Relaxed structures: GeIn2S2Te2

In GeIn2S2Te2, every In atom was replaced by As or Bi. Each began in the structure of GeIn2S2Te2, and the atoms and the lattice relaxed within its symmetry.

GeIn2S2Te2 (Imm2), unstable to distortion according to a learned potential, relaxed in PBEsol (GPAW):
{"group": "Imm2", "cell": {"a": 5.481, "b": 5.849, "c": 10.958}, "sites": [["Ge", "2a", 0, 0, 0.0323], ["In", "2a", 0, 0, 0.4927], ["In", "2b", 0, 0.5, 0.7566], ["S", "2a", 0, 0, 0.2459], ["S", "2b", 0, 0.5, 0.9908], ["Te", "2a", 0, 0, 0.752], ["Te", "2b", 0, 0.5, 0.4797]]}

GeAs2S2Te2 (Imm2), unstable to distortion according to a learned potential, relaxed in PBEsol (GPAW):
{"group": "Imm2", "cell": {"a": 5.355, "b": 5.634, "c": 11.057}, "sites": [["As", "2a", 0, 0, 0.5094], ["As", "2b", 0, 0.5, 0.7638], ["Ge", "2a", 0, 0, 0.0385], ["S", "2a", 0, 0, 0.2434], ["S", "2b", 0, 0.5, 0.9784], ["Te", "2a", 0, 0, 0.7423], ["Te", "2b", 0, 0.5, 0.4742]]}

GeBi2S2Te2 (Imm2), held on the lattice of GeIn2S2Te2, relaxed in r2SCAN (VASP):
{"group": "Imm2", "cell": {"a": 5.563, "b": 5.922, "c": 11.139}, "sites": [["Bi", "2a", 0, 0, 0.5038], ["Bi", "2b", 0, 0.5, 0.7555], ["Ge", "2a", 0, 0, 0.03], ["S", "2a", 0, 0, 0.2341], ["S", "2b", 0, 0.5, 0.9997], ["Te", "2a", 0, 0, 0.7572], ["Te", "2b", 0, 0.5, 0.4697]]}

GeBi2S2Te2 (Imm2), held on the lattice of GeIn2S2Te2, relaxed in PBEsol (GPAW):
{"group": "Imm2", "cell": {"a": 5.482, "b": 5.849, "c": 10.958}, "sites": [["Bi", "2a", 0, 0, 0.5029], ["Bi", "2b", 0, 0.5, 0.7525], ["Ge", "2a", 0, 0, 0.0284], ["S", "2a", 0, 0, 0.239], ["S", "2b", 0, 0.5, 0.0031], ["Te", "2a", 0, 0, 0.7612], ["Te", "2b", 0, 0.5, 0.463]]}
